Relaxed structures: Mg3CdZn2O6

One point defect at a time was put into Mg3CdZn2O6: O vacancy (site 1 of 6); O vacancy (site 6 of 6). The perfect cell has 24 atoms. Its lattice was held, and the atoms relaxed.

Mg3CdZn2O6 (P1), relaxed in PBEsol (VASP):
24
Lattice="-0.0113 -3.31 5.2536 0.0113 -3.31 -5.2536 8.6403 1.655 -0.0183" pbc="T T T"
O 3.634 -3.311 -3.315
O 6.916 -1.654 -3.308
Mg 1.816 -3.31 -2.65
Zn 7.763 -3.309 -2.639
Cd 4.846 -1.656 -2.642
O 1.895 -3.31 -0.658
O 7.691 -3.31 -0.655
O 7.691 0 -0.655
O 4.828 -4.965 -0.428
O 4.828 -1.655 -0.428
Zn 0.954 -4.965 -0.019
Mg 6.786 -4.965 -0.035
Mg 3.789 -3.31 -0.009
Zn 0.954 -1.655 -0.019
Mg 6.786 -1.655 -0.035
Mg 3.789 0 -0.009
O 3.622 -3.311 1.938
O 6.904 -1.654 1.945
O 0.955 -4.965 1.969
O 0.955 -1.655 1.969
Mg 1.805 -3.31 2.604
Zn 7.752 -3.309 2.615
Cd 4.834 -1.656 2.612
O 1.883 -3.31 4.595

A neutral O vacancy (site 1 of 6) in Mg3CdZn2O6 (P1), 24-atom cell, relaxed in PBEsol (VASP):
23
Lattice="-0.0113 -3.31 5.2536 0.0113 -3.31 -5.2536 8.6403 1.655 -0.0183" pbc="T T T"
O 3.626 -3.311 -3.271
O 6.915 -1.654 -3.298
Mg 1.752 -3.309 -2.859
Zn 7.759 -3.315 -2.635
Cd 4.852 -1.65 -2.627
O 7.7 -3.298 -0.655
O 7.704 -0.011 -0.657
O 4.842 -4.969 -0.39
O 4.821 -1.654 -0.41
Zn 1.006 -4.755 -0.091
Zn 1.007 -1.862 -0.089
Mg 6.834 -4.967 -0.024
Mg 3.836 -3.313 0.033
Mg 6.791 -1.652 -0.024
Mg 3.778 -0.001 0.019
O 0.936 -4.921 1.927
O 0.935 -1.699 1.929
O 3.6 -3.312 1.961
O 6.876 -1.654 1.958
Zn 7.748 -3.302 2.616
Mg 1.787 -3.311 2.669
Cd 4.823 -1.663 2.65
O 1.854 -3.309 4.669

A neutral O vacancy (site 6 of 6) in Mg3CdZn2O6 (P1), 24-atom cell, relaxed in PBEsol (VASP):
23
Lattice="-0.0113 -3.31 5.2536 0.0113 -3.31 -5.2536 8.6403 1.655 -0.0183" pbc="T T T"
O 3.687 -3.145 -3.303
Cd 5.236 -1.654 -2.716
Mg 1.86 -3.263 -2.616
Zn 7.689 -3.04 -2.647
Zn 7.639 -0.282 -2.643
O 1.91 -3.306 -0.612
O 7.7 -3.242 -0.613
O 7.702 -0.057 -0.595
O 4.824 -4.968 -0.541
O 4.859 -1.664 -0.323
Zn 0.955 -4.968 0.002
Mg 3.819 -3.342 0.003
Zn 0.96 -1.646 0.016
Mg 3.814 0.017 -0.029
Mg 6.794 -1.653 0.177
O 0.83 -4.999 2.009
O 3.623 -3.482 1.977
O 0.913 -1.613 2.027
O 6.896 -1.646 2.267
Cd 4.651 -1.669 2.465
Mg 1.757 -3.343 2.616
Mg 6.763 -1.65 4.513
O 1.88 -3.308 4.616
